Relaxed structures: CoAuSi2

One point defect at a time was put into CoAuSi2: Si vacancy (site 2 of 2); Au vacancy; Si-on-Au antisite. The perfect cell has 32 atoms. Its lattice was held, and the atoms relaxed.

A neutral Si vacancy (site 2 of 2) in CoAuSi2 (Pmn21), 32-atom cell, relaxed in PBEsol:
31
Lattice="0 5.4325 5.8521 0 -5.4325 5.8521 6.9523 -5.4325 0" pbc="T T T"
Si 3.583 -3.092 0.426
Co 1.663 -1.382 1.274
Au 5.424 -4.133 1.745
Si 3.383 -0.437 2.433
Si 0 -0.528 2.585
Si 5.183 -2.334 3.28
Si 1.698 -2.442 3.483
Co 3.54 -4.034 4.048
Co 0 1.385 4.081
Au 0 4.144 4.739
Au 3.406 -6.654 4.83
Au 3.546 -1.221 4.83
Au 0 -1.555 5.074
Si 1.661 -4.815 5.242
Si 5.291 0.617 5.242
Si 5.265 -4.985 5.316
Si 1.687 0.447 5.316
Si 3.369 -3.092 6.278
Si 0 2.367 6.311
Co 5.048 -6.756 7.043
Co 1.905 -1.323 7.043
Co 5.289 -1.382 7.126
Au 1.528 -4.133 7.597
Au 5.122 -4.123 7.661
Au 1.83 1.309 7.661
Si 0 -0.541 8.102
Si 3.57 -0.437 8.285
Si 1.769 -2.334 9.132
Si 5.255 -2.442 9.335
Co 0 1.257 9.706
Co 3.412 -4.034 9.9

A neutral Au vacancy in CoAuSi2 (Pmn21), 32-atom cell, relaxed in PBEsol:
31
Lattice="0 5.4325 5.8521 0 -5.4325 5.8521 6.9523 -5.4325 0" pbc="T T T"
Si 3.543 -3.082 0.42
Co 1.738 -1.389 1.213
Au 5.344 -4.101 1.823
Si 0.164 -0.347 2.411
Si 1.738 -2.408 3.402
Si 5.165 -2.313 3.37
Co 3.44 -4.072 4.029
Co 6.925 -4.047 4.067
Au 3.362 -6.727 4.72
Au 0.115 4.138 4.72
Au 6.925 -6.719 4.867
Au 3.504 -1.287 4.867
Si 1.738 0.545 5.25
Si 5.148 -4.938 5.31
Si 5.28 0.494 5.31
Si 1.738 -4.931 5.554
Si 6.886 -3.082 6.272
Si 0.315 -3.118 6.406
Si 3.161 -3.118 6.406
Co 1.738 -1.378 7.022
Co 5.056 -6.742 7.062
Co 5.372 -1.309 7.062
Au 1.738 1.267 7.643
Au 5.085 -4.101 7.675
Si 6.903 -5.918 8.224
Si 3.525 -0.486 8.224
Si 3.313 -5.779 8.263
Si 1.738 -2.781 8.933
Si 5.263 -2.313 9.222
Co 3.504 -4.047 9.919
Co 0.036 1.361 9.881

A neutral Si-on-Au antisite in CoAuSi2 (Pmn21), 32-atom cell, relaxed in PBEsol:
32
Lattice="0 5.4325 5.8521 0 -5.4325 5.8521 6.9523 -5.4325 0" pbc="T T T"
Co 1.738 -1.261 1.22
Au 5.267 -4.174 1.764
Si 6.849 -6.063 2.421
Si 3.58 -0.63 2.421
Si 1.738 -2.365 3.404
Si 5.268 -2.44 3.4
Co 0.128 1.319 3.901
Co 3.415 -4.027 4.049
Au 6.886 -6.732 4.831
Au 3.445 -6.622 4.806
Au 3.542 -1.299 4.831
Au 0.032 4.242 4.806
Si 5.234 -4.826 5.202
Si 5.194 0.606 5.202
Si 1.738 0.484 5.297
Si 1.738 -4.818 5.501
Si 6.918 -3.078 6.211
Si 3.51 2.354 6.211
Si 0.263 -3.022 6.493
Si 3.214 -3.022 6.493
Co 5.256 -6.844 7.048
Co 5.172 -1.411 7.048
Co 1.738 -1.247 6.979
Au 5.161 -4.174 7.616
Au 1.738 1.339 7.647
Si 1.738 -4.549 7.986
Si 6.949 -5.863 8.268
Si 3.479 -0.431 8.268
Si 1.738 -2.351 9.036
Si 5.16 -2.44 9.252
Co 3.348 -4.114 9.754
Co 0.061 1.405 9.901
